Crystal record: IrNi2Si4 (R-3m)

This crystal was derived from PtNi2Si4 (R-3m) by replacing Pt by Ir.

Structure relaxed by r2SCAN in our DFT code. Relaxed separately: the hybrid HSE06 (our DFT code), PBEsol (our DFT code) and the machine-learned potential MACE-MPA-0.

Computing times, on virtual CPUs of a shared AMD EPYC server
Method | k-points | One run
r2SCAN (our DFT code) | 12×12×12 | 85 s on 1 CPU
r2SCAN (VASP) | 12×12×12 | not given
PBEsol (our DFT code) | 12×12×12 | 54 s on 1 CPU
SCAN+rVV10 (VASP) | 12×12×12 | not given
r2SCAN (our DFT code, second run) | 12×12×12 | 43 s on 1 CPU
HSE06 (our DFT code) | 10×10×10 | 37 s on 12 CPUs
MACE-MPA-0 | n/a | under 1 s on 1 CPU
PBEsol+DMFT (w2dynamics) | 10×10×10 | not given
One run is the wall time to compute the 7-atom cell from scratch, at fixed geometry with those k-points, plus any analysis of its bands, orbitals and charges, which differs between methods. DMFT's k-points and times are for primitive cells, which can have fewer atoms, and one run covers its bands and all the iterations of its loop.

A machine-learned potential finds that this structure, once disturbed, distorts and gains at least 22 meV per atom. The properties listed below are for a state with no moment on Ni. HSE06 tends to make a metal's bands too wide and its moments too large, so a GGA is often nearer to measurement. The density of states is a broadened average over interpolated bands, and can be 20% or more from the value at the Fermi level itself.

The crystal is trigonal (R-3m). Its primitive cell in extended XYZ format, in Å:
7
Lattice="1.8155 3.1445 0 -1.8155 3.1445 0 0 -2.0963 8.2641" pbc="T T T"
Si 0 0 4.835
Si 0 4.193 3.429
Si 0 2.096 1.309
Si 0 2.096 6.955
Ni 0 0 2.533
Ni 0 4.193 5.731
Ir 0 0 0

At 0 K, PBEsol finds no imaginary vibration at the zone centre, though MACE-MPA-0 finds it unstable, with imaginary vibration in a supercell of 28 atoms (down to 130i cm⁻¹).

Property | r2SCAN | HSE06 | PBEsol | MACE-MPA-0
Formation energy (eV/atom) | −0.434 | −0.466 | −0.508 | −0.432
Volume per atom (Å³) | 13.48 | 13.39 | 13.41 | 13.80
Bulk modulus (GPa) | 177 | 180 | 179 | 175
Density of states at E_F (states/eV per atom) | 0.29 | 0.23 | 0.30 | n/a
Shear modulus (GPa) | 75 | 70 | 70 | 52
Debye temperature from elasticity (K) | 445 | 431 | 429 | 373
Highest phonon at Γ (cm⁻¹) | n/a | 393 | 386 | 354

It has no band gap in r2SCAN. It has none in HSE06 either. The tight-binding model GFN1-xTB disagrees on the bulk modulus, giving 82 GPa. Dynamical mean-field theory (PBEsol+DMFT in w2dynamics; U = 8.5 eV and J = 0.93 eV on Ni d) describes the paramagnet at 600 K. Such results depend on U and J. The paramagnet is a Fermi liquid. It has a mass enhancement of 1.1 and no large unscreened d moment.